Relaxed structures: NbVW2

In NbVW2, every Nb atom was replaced by Ti or Zr. Each began in the structure of NbVW2, and the atoms and the lattice relaxed within its symmetry.

NbVW2 (P4/mmm), relaxed in PBEsol (our DFT code):
{"group": "P4/mmm", "cell": {"a": 3.131, "c": 6.261}, "sites": [["Nb", "1a", 0, 0, 0], ["V", "1b", 0, 0, 0.5], ["W", "2h", 0.5, 0.5, 0.2605]]}

NbVW2 (P4/mmm), relaxed in optPBE-vdW (VASP):
{"group": "P4/mmm", "cell": {"a": 3.169, "c": 6.34}, "sites": [["Nb", "1a", 0, 0, 0], ["V", "1b", 0, 0, 0.5], ["W", "2h", 0.5, 0.5, 0.2607]]}

NbVW2 (P4/mmm), relaxed in LDA (GPAW):
{"group": "P4/mmm", "cell": {"a": 3.107, "c": 6.207}, "sites": [["Nb", "1a", 0, 0, 0], ["V", "1b", 0, 0, 0.5], ["W", "2h", 0.5, 0.5, 0.2603]]}

NbVW2 (P4/mmm), relaxed in LAK (VASP):
{"group": "P4/mmm", "cell": {"a": 3.19, "c": 6.384}, "sites": [["Nb", "1a", 0, 0, 0], ["V", "1b", 0, 0, 0.5], ["W", "2h", 0.5, 0.5, 0.2624]]}

NbVW2 (P4/mmm), relaxed in HSE06 (our DFT code):
{"group": "P4/mmm", "cell": {"a": 3.139, "c": 6.284}, "sites": [["Nb", "1a", 0, 0, 0], ["V", "1b", 0, 0, 0.5], ["W", "2h", 0.5, 0.5, 0.2616]]}

NbVW2 (P4/mmm), relaxed in HSE12 (our DFT code):
{"group": "P4/mmm", "cell": {"a": 3.129, "c": 6.316}, "sites": [["Nb", "1a", 0, 0, 0], ["V", "1b", 0, 0, 0.5], ["W", "2h", 0.5, 0.5, 0.2623]]}

TiVW2 (P4/mmm), relaxed in PBEsol (our DFT code):
{"group": "P4/mmm", "cell": {"a": 3.076, "c": 6.273}, "sites": [["Ti", "1a", 0, 0, 0], ["V", "1b", 0, 0, 0.5], ["W", "2h", 0.5, 0.5, 0.2615]]}

TiVW2 (P4/mmm), relaxed in LDA (GPAW):
{"group": "P4/mmm", "cell": {"a": 3.051, "c": 6.208}, "sites": [["Ti", "1a", 0, 0, 0], ["V", "1b", 0, 0, 0.5], ["W", "2h", 0.5, 0.5, 0.2607]]}

TiVW2 (P4/mmm), relaxed in LAK (VASP):
{"group": "P4/mmm", "cell": {"a": 3.124, "c": 6.422}, "sites": [["Ti", "1a", 0, 0, 0], ["V", "1b", 0, 0, 0.5], ["W", "2h", 0.5, 0.5, 0.2654]]}

TiVW2 (P4/mmm), relaxed in HSE06 (our DFT code):
{"group": "P4/mmm", "cell": {"a": 3.082, "c": 6.36}, "sites": [["Ti", "1a", 0, 0, 0], ["V", "1b", 0, 0, 0.5], ["W", "2h", 0.5, 0.5, 0.2666]]}

TiVW2 (P4/mmm), relaxed in HSE12 (our DFT code):
{"group": "P4/mmm", "cell": {"a": 3.079, "c": 6.367}, "sites": [["Ti", "1a", 0, 0, 0], ["V", "1b", 0, 0, 0.5], ["W", "2h", 0.5, 0.5, 0.2676]]}

ZrVW2 (P4/mmm), relaxed in PBEsol (our DFT code):
{"group": "P4/mmm", "cell": {"a": 3.133, "c": 6.594}, "sites": [["V", "1b", 0, 0, 0.5], ["W", "2h", 0.5, 0.5, 0.2773], ["Zr", "1a", 0, 0, 0]]}

ZrVW2 (P4/mmm), relaxed in optPBE-vdW (VASP):
{"group": "P4/mmm", "cell": {"a": 3.173, "c": 6.704}, "sites": [["V", "1b", 0, 0, 0.5], ["W", "2h", 0.5, 0.5, 0.2788], ["Zr", "1a", 0, 0, 0]]}

ZrVW2 (P4/mmm), relaxed in LDA (GPAW):
{"group": "P4/mmm", "cell": {"a": 3.112, "c": 6.505}, "sites": [["V", "1b", 0, 0, 0.5], ["W", "2h", 0.5, 0.5, 0.2758], ["Zr", "1a", 0, 0, 0]]}

ZrVW2 (P4/mmm), relaxed in LAK (VASP):
{"group": "P4/mmm", "cell": {"a": 3.197, "c": 6.748}, "sites": [["V", "1b", 0, 0, 0.5], ["W", "2h", 0.5, 0.5, 0.2829], ["Zr", "1a", 0, 0, 0]]}

ZrVW2 (P4/mmm), relaxed in HSE06 (our DFT code):
{"group": "P4/mmm", "cell": {"a": 3.139, "c": 6.697}, "sites": [["V", "1b", 0, 0, 0.5], ["W", "2h", 0.5, 0.5, 0.2817], ["Zr", "1a", 0, 0, 0]]}

ZrVW2 (P4/mmm), relaxed in HSE12 (our DFT code):
{"group": "P4/mmm", "cell": {"a": 3.131, "c": 6.736}, "sites": [["V", "1b", 0, 0, 0.5], ["W", "2h", 0.5, 0.5, 0.2831], ["Zr", "1a", 0, 0, 0]]}

ZrVW2 (P4/mmm), held on the lattice of NbVW2, relaxed in r2SCAN (our DFT code):
{"group": "P4/mmm", "cell": {"a": 3.15, "c": 6.302}, "sites": [["V", "1b", 0, 0, 0.5], ["W", "2h", 0.5, 0.5, 0.2729], ["Zr", "1a", 0, 0, 0]]}

ZrVW2 (P4/mmm), held on the lattice of NbVW2, relaxed in PBEsol (our DFT code):
{"group": "P4/mmm", "cell": {"a": 3.131, "c": 6.261}, "sites": [["V", "1b", 0, 0, 0.5], ["W", "2h", 0.5, 0.5, 0.2711], ["Zr", "1a", 0, 0, 0]]}

ZrVW2 (P4/mmm), held on the lattice of NbVW2, relaxed in LDA (GPAW):
{"group": "P4/mmm", "cell": {"a": 3.107, "c": 6.206}, "sites": [["V", "1b", 0, 0, 0.5], ["W", "2h", 0.5, 0.5, 0.2705], ["Zr", "1a", 0, 0, 0]]}

ZrVW2 (P4/mmm), held on the lattice of NbVW2, relaxed in LAK (VASP):
{"group": "P4/mmm", "cell": {"a": 3.192, "c": 6.384}, "sites": [["V", "1b", 0, 0, 0.5], ["W", "2h", 0.5, 0.5, 0.2767], ["Zr", "1a", 0, 0, 0]]}

ZrVW2 (P4/mmm), held on the lattice of NbVW2, relaxed in HSE06 (our DFT code):
{"group": "P4/mmm", "cell": {"a": 3.139, "c": 6.285}, "sites": [["V", "1b", 0, 0, 0.5], ["W", "2h", 0.5, 0.5, 0.2753], ["Zr", "1a", 0, 0, 0]]}

ZrVW2 (P4/mmm), held on the lattice of NbVW2, relaxed in HSE12 (our DFT code):
{"group": "P4/mmm", "cell": {"a": 3.128, "c": 6.317}, "sites": [["V", "1b", 0, 0, 0.5], ["W", "2h", 0.5, 0.5, 0.2771], ["Zr", "1a", 0, 0, 0]]}
